Relaxed structures: NiPt

In NiPt, one Ni atom in 12 (next to 6 Ni and 6 Pt) was replaced by Mn, Cu or Pd. All runs used one cell of 24 atoms, in which the atoms and the lattice relaxed.

NiPt (Pmc21), spin-polarized, relaxed in r2SCAN:
{"group": "Pmc2_1", "cell": {"a": 3.775, "b": 7.944, "c": 5.284}, "sites": [["Ni", "2a", 0, 0.0064, 0.9955], ["Ni", "2a", 0, 0.3252, 0.0139], ["Ni", "2b", 0.5, 0.1615, 0.7598], ["Pt", "2a", 0, 0.3185, 0.5227], ["Pt", "2b", 0.5, 0.1536, 0.2474], ["Pt", "2b", 0.5, 0.4922, 0.7768]]}

NiPt (Pmc21), spin-polarized, relaxed in PBEsol:
{"group": "Pmc2_1", "cell": {"a": 3.73, "b": 7.871, "c": 5.263}, "sites": [["Ni", "2a", 0, 0.0058, 0.9991], ["Ni", "2a", 0, 0.3249, 0.014], ["Ni", "2b", 0.5, 0.1627, 0.7618], ["Pt", "2a", 0, 0.3205, 0.5207], ["Pt", "2b", 0.5, 0.1533, 0.2494], ["Pt", "2b", 0.5, 0.4956, 0.7709]]}

Mn substituting for Ni (next to 6 Ni and 6 Pt) in NiPt (Pmc21), 1 in 12, spin-polarized, relaxed in r2SCAN:
24
Lattice="-3.7757 -0.0049 -5.31 3.7757 -0.0049 -5.31 0 -7.9742 -0.0073" pbc="T T T"
Pt -0.016 -5.431 -8.075
Ni -0.012 -2.595 -8.039
Ni -0.01 -0.061 -7.937
Pt -1.888 -3.916 -6.768
Pt 1.888 -3.938 -6.775
Ni -1.888 -1.321 -6.704
Ni 1.888 -1.28 -6.702
Pt -1.888 -6.776 -6.645
Pt 1.888 -6.729 -6.616
Ni 0.011 -5.387 -5.388
Pt 0.002 -2.546 -5.432
Ni 0.019 -7.949 -5.317
Ni 3.757 -7.949 -5.317
Pt -1.888 -4.043 -4.122
Pt 1.888 -4.041 -4.113
Mn -1.888 -6.695 -4.048
Ni 1.888 -6.671 -4.038
Pt 1.888 -1.216 -4.006
Pt -1.888 -1.259 -3.945
Pt 0.016 -5.426 -2.765
Ni 0.012 -2.59 -2.729
Ni 0.01 -0.056 -2.627
Ni -0.011 -5.382 -0.078
Pt -0.002 -2.541 -0.122

Mn substituting for Ni (next to 6 Ni and 6 Pt) in NiPt (Pmc21), 1 in 12, spin-polarized, relaxed in PBEsol:
24
Lattice="-3.736 -0.0062 -5.2722 3.736 -0.0062 -5.2722 0 -7.8846 -0.0093" pbc="T T T"
Pt -0.009 -5.363 -8.019
Ni -0.002 -2.57 -7.984
Ni -0.009 -0.057 -7.905
Pt -1.868 -3.9 -6.694
Pt 1.868 -3.91 -6.709
Ni 1.868 -1.294 -6.668
Pt -1.868 -6.68 -6.594
Pt 1.868 -6.683 -6.597
Ni -1.868 -1.291 -6.645
Ni 0.011 -5.33 -5.351
Pt 0.005 -2.534 -5.381
Ni 0.013 -7.852 -5.284
Ni 3.723 -7.852 -5.284
Pt -1.868 -3.988 -4.07
Pt 1.868 -3.982 -4.065
Mn -1.868 -6.606 -4.027
Ni 1.868 -6.609 -4.023
Pt -1.868 -1.213 -3.957
Pt 1.868 -1.217 -3.953
Pt 0.009 -5.357 -2.747
Ni 0.002 -2.563 -2.712
Ni 0.009 -0.051 -2.632
Ni -0.011 -5.324 -0.078
Pt -0.005 -2.528 -0.109

Cu substituting for Ni (next to 6 Ni and 6 Pt) in NiPt (Pmc21), 1 in 12, spin-polarized, relaxed in r2SCAN:
24
Lattice="-3.7773 0.0087 -5.2994 3.7773 0.0087 -5.2994 0 -7.938 0.013" pbc="T T T"
Pt 0 -5.388 -8.051
Ni 0.005 -2.558 -8.018
Ni 0.012 -0.035 -7.927
Pt 1.889 -3.897 -6.759
Pt -1.889 -3.914 -6.738
Ni -1.889 -1.266 -6.659
Ni 1.889 -1.297 -6.689
Pt -1.889 -6.698 -6.629
Pt 1.889 -6.715 -6.578
Ni 0 -5.351 -5.371
Pt 0.008 -2.522 -5.416
Ni 0.007 -7.88 -5.281
Ni 3.77 -7.88 -5.281
Pt -1.889 -4.009 -4.098
Pt 1.889 -4.006 -4.097
Ni 1.889 -6.659 -4.02
Cu -1.889 -6.639 -4.025
Pt -1.889 -1.217 -3.989
Pt 1.889 -1.235 -3.922
Pt 0 -5.397 -2.752
Ni -0.005 -2.566 -2.718
Ni -0.012 -0.044 -2.627
Ni 0 -5.359 -0.071
Pt -0.008 -2.53 -0.116

Cu substituting for Ni (next to 6 Ni and 6 Pt) in NiPt (Pmc21), 1 in 12, spin-polarized, relaxed in PBEsol:
24
Lattice="-3.7332 0.0005 -5.2668 3.7332 0.0005 -5.2668 0 -7.8797 0.0007" pbc="T T T"
Pt -0.005 -5.347 -8.002
Ni -0.001 -2.559 -7.973
Ni -0.001 -0.049 -7.89
Pt -1.867 -3.9 -6.686
Pt 1.867 -3.902 -6.697
Ni 1.867 -1.28 -6.65
Pt -1.867 -6.674 -6.598
Pt 1.867 -6.666 -6.567
Ni -1.867 -1.281 -6.639
Pt 0.001 -2.525 -5.377
Ni 0.006 -7.842 -5.273
Ni 3.727 -7.842 -5.273
Ni 0.006 -5.315 -5.342
Pt -1.867 -3.973 -4.057
Pt 1.867 -3.972 -4.059
Cu -1.867 -6.596 -4.017
Ni 1.867 -6.599 -4.009
Pt -1.867 -1.216 -3.945
Pt 1.867 -1.212 -3.947
Pt 0.005 -5.347 -2.735
Ni 0.001 -2.559 -2.706
Ni 0.001 -0.049 -2.624
Ni -0.006 -5.316 -0.075
Pt -0.001 -2.525 -0.11

Pd substituting for Ni (next to 6 Ni and 6 Pt) in NiPt (Pmc21), 1 in 12, spin-polarized, relaxed in r2SCAN:
24
Lattice="-3.7633 -0.0094 -5.339 3.7633 -0.0094 -5.339 0 -8.0147 -0.0141" pbc="T T T"
Pt -0.023 -5.429 -8.1
Ni -0.022 -2.617 -8.073
Ni 0.001 -0.072 -7.998
Pt -1.882 -6.855 -6.76
Pt -1.882 -3.958 -6.792
Pt 1.882 -3.997 -6.768
Ni -1.882 -1.348 -6.758
Ni 1.882 -1.289 -6.714
Pt 1.882 -6.759 -6.648
Pt 0.003 -2.568 -5.463
Ni 0.012 -8.011 -5.396
Ni 0.002 -5.402 -5.419
Pd -1.882 -6.741 -4.112
Ni 1.882 -6.692 -4.069
Pt -1.882 -4.029 -4.116
Pt 1.882 -4.032 -4.11
Pt 1.882 -1.2 -4.045
Pt -1.882 -1.332 -3.94
Pt 0.023 -5.42 -2.761
Ni 0.022 -2.607 -2.734
Ni -0.001 -0.063 -2.659
Ni -0.012 -8.001 -0.057
Ni -0.002 -5.392 -0.08
Pt -0.003 -2.559 -0.124

Pd substituting for Ni (next to 6 Ni and 6 Pt) in NiPt (Pmc21), 1 in 12, spin-polarized, relaxed in PBEsol:
24
Lattice="-3.7321 -0.0151 -5.2935 3.7321 -0.0151 -5.2935 0 -7.9306 -0.0227" pbc="T T T"
Pt -0.02 -5.371 -8.033
Ni -0.015 -2.596 -8.012
Ni 0.002 -0.078 -7.938
Pt -1.866 -6.752 -6.703
Pt -1.866 -3.945 -6.717
Pt 1.866 -3.943 -6.727
Ni -1.866 -1.317 -6.687
Ni 1.866 -1.301 -6.684
Pt 1.866 -6.722 -6.605
Ni 0.01 -7.932 -5.354
Ni 0.014 -5.355 -5.382
Pt 0.01 -2.561 -5.412
Pd -1.866 -6.668 -4.065
Ni 1.866 -6.644 -4.053
Pt -1.866 -3.985 -4.074
Pt 1.866 -3.997 -4.082
Pt -1.866 -1.304 -3.964
Pt 1.866 -1.218 -3.974
Pt 0.02 -5.355 -2.739
Ni 0.015 -2.581 -2.718
Ni -0.002 -0.063 -2.644
Ni -0.01 -7.917 -0.061
Ni -0.014 -5.34 -0.088
Pt -0.01 -2.546 -0.118
